Trigonal Hf2Mo3N4 from first principles

This crystal was modelled from Hf2Zr3N4 (P-3m1) by replacing Zr by Mo.

The geometry is from r2SCAN (VASP, 520 eV cutoff) under symmetry constraints. Single-point runs followed with RPA@r2SCAN (VASP). Values from the machine-learned potential PET-OMat-S follow a separate relaxation.

Computing times, on virtual CPUs of a shared Intel Xeon server
Method | k-points | One run
r2SCAN (VASP) | 11×11×2 | 3.2 min on 1 CPU
r2SCAN-L (VASP) | 11×11×2 | 3.9 min on 1 CPU
RPA@r2SCAN (VASP) | n/a | 86 min on 16 CPUs
PET-OMat-S | n/a | under 1 s on 1 CPU
One run is the wall time to compute the 9-atom cell from scratch, at fixed geometry with those k-points, plus any analysis of its bands, orbitals and charges, which differs between methods. The RPA's time for a cell covers about twenty starts of its program, on the primitive cell and several k-meshes, which count as one run.

A machine-learned potential finds that this structure, once disturbed, distorts and gains at least 67 meV per atom. The RPA's numerical error is about 5 meV per atom in a crystal with a clear gap and 15 in one without, or at times three times that, so it doesn't resolve smaller differences. The density of states is a broadened average over interpolated bands, and can be 20% or more from the value at the Fermi level itself.

data_Hf2Mo3N4
_symmetry_space_group_name_H-M 'P-3m1'
_symmetry_Int_Tables_number 164
_cell_length_a 3.105
_cell_length_b 3.105
_cell_length_c 12.43
_cell_angle_alpha 90
_cell_angle_beta 90
_cell_angle_gamma 120
loop_
_atom_site_label
_atom_site_fract_x
_atom_site_fract_y
_atom_site_fract_z
N1 0 0 0.3097
N2 0.6667 0.3333 0.1077
Mo1 0 0 0
Mo2 0.6667 0.3333 0.404
Hf1 0.3333 0.6667 0.2087

At 0 K, PET-OMat-S finds it unstable, with imaginary vibration at the zone centre (down to 38i cm⁻¹).

Formation energy (eV/atom): r2SCAN gives −0.993, RPA@r2SCAN gives −0.867, PET-OMat-S gives −0.887
Volume per atom (Å³): r2SCAN gives 11.53, PET-OMat-S gives 11.67
Density of states at E_F (states/eV per atom): r2SCAN gives 0.42

It has no band gap in r2SCAN, and the states at the Fermi level are mainly Mo d.